Triclinic Y3PbGeSi2 from first principles

Y3PbGeSi2 was derived from Y3Ge2Si2 (C2/m) by replacing 50% of the Ge by Pb in an ordered pattern.

We optimised the atoms and lattice with plane-wave r2SCAN in VASP, keeping the symmetry. We then ran SOGGA (VASP) on the result. For comparison we relaxed it with PBEsol (Quantum ESPRESSO) and the machine-learned potential PET-OMAD-S.

Computing times, on virtual CPUs of a shared Intel Xeon server
Method | k-points | One run
r2SCAN (VASP) | 6×5×4 | not given
r2SCAN (GPAW) | 6×5×4 | 14 min on 8 CPUs
PBEsol (Quantum ESPRESSO) | 6×5×4 | not given
SOGGA (VASP) | 6×5×4 | not given
PET-OMAD-S | n/a | under 1 s on 1 CPU
One run is the wall time to compute the 14-atom cell from scratch, at fixed geometry with those k-points, plus any analysis of its bands, orbitals and charges, which differs between methods.

SOGGA is a GGA for solids, which keeps the gradient expansion to second order. The density of states is a broadened average over interpolated bands, and can be 20% or more from the value at the Fermi level itself.

Method | Formation energy (eV/atom) | Volume per atom (Å³) | Bulk modulus (GPa) | Density of states within 0.4 eV of E_F (states/eV per atom)
r2SCAN | −0.707 | 23.03 | n/a | 0.42
PBEsol | −0.700 | 22.20 | n/a | 0.45
PET-OMAD-S | −0.695 | 22.32 | 74 | n/a
SOGGA | n/a | n/a | n/a | 0.46

It has no band gap in r2SCAN.

At 0 K, PET-OMAD-S finds no imaginary vibration in a supercell of 28 atoms. Its r2SCAN energy of mixing from Y3Ge2Si2 and Y3Pb2Si2 in the C2/m structure is +20 meV/atom.

The crystal is triclinic, P-1 (No. 2), with a = 5.884 Å, b = 7.557 Å, c = 8.388 Å, α = 67.1°, β = 69.9°, γ = 81.0°. Its sites are Si 2i (0.662, 0.080, 0.365), 2i (0.153, 0.066, 0.858); Pb 2i (0.588, 0.674, 0.142); Ge 2i (0.106, 0.669, 0.643); Y 2i (0.237, 0.003, 0.268), 2i (0.180, 0.647, 0.017), 2i (0.292, 0.349, 0.488).